SrAg2Al3 (P6/mmm)

The starting structure is a calculated one from the Alexandria database (agm005702957).

How was it computed?
Structure relaxed by r2SCAN in our DFT code. Relaxed separately: PBEsol (our DFT code).

Computing times, on virtual CPUs of a shared AMD EPYC server
Method | k-points | One run
r2SCAN (our DFT code) | 7×7×8 | 28 s on 1 CPU
PBEsol (our DFT code) | 7×7×8 | 16 s on 1 CPU
MS2 (GPAW) | 7×7×8 | not given
HSE06 (our DFT code) | 6×6×7 | 32 s on 4 CPUs
One run is the wall time to compute the 6-atom cell from scratch, at fixed geometry with those k-points, plus any analysis of its bands, orbitals and charges, which differs between methods.

The plasma energy is the unscreened one, from the bands' slopes on the Fermi surface, which was sampled on a fine grid of its own, and not on the k-mesh. It is not the plasmon's energy, which is shifted by transitions between bands. Among metals that have been measured, Drude fits to optical data mostly come within 10% of such values for simple and noble metals. They are up to about 40% lower for transition metals and their compounds, and lower still for strongly correlated ones. The mean over directions is a root mean square. The resistivity is only the part that phonons cause in a perfect, ordered crystal, by the Boltzmann equation with harmonic phonons and no thermal expansion. In tests, half of 74 compounds measured 1.1 to 2 times r2SCAN's value, or 1.2 to 2.1 times PBEsol's, in part from their defects. A quarter measured more, carbides often several times as much, and a few about a third less than was computed. The mean over directions is the inverse of the mean conductivity, and is near a polycrystal's value.

Where are the atoms?
Hexagonal, P6/mmm (No. 191), with a = 5.628 Å, c = 4.414 Å
Al 3g (0, 1/2, 1/2)
Sr 1a (0, 0, 0)
Ag 2c (1/3, 2/3, 0)

What does the calculation predict?
Property | r2SCAN | PBEsol
Formation energy (eV/atom) | −0.301 | −0.307
Volume per atom (Å³) | 20.18 | 19.77
Resistivity from phonons at 300 K (mean over directions), in μΩ cm | 11.2 | 11.4
Drude plasma energy (mean over directions), in eV | 5.37 | 5.29

It has no band gap in r2SCAN. It has none in HSE06 either.

What is known of its stability?
At 0 K, r2SCAN finds no imaginary vibration in a supercell of 72 atoms.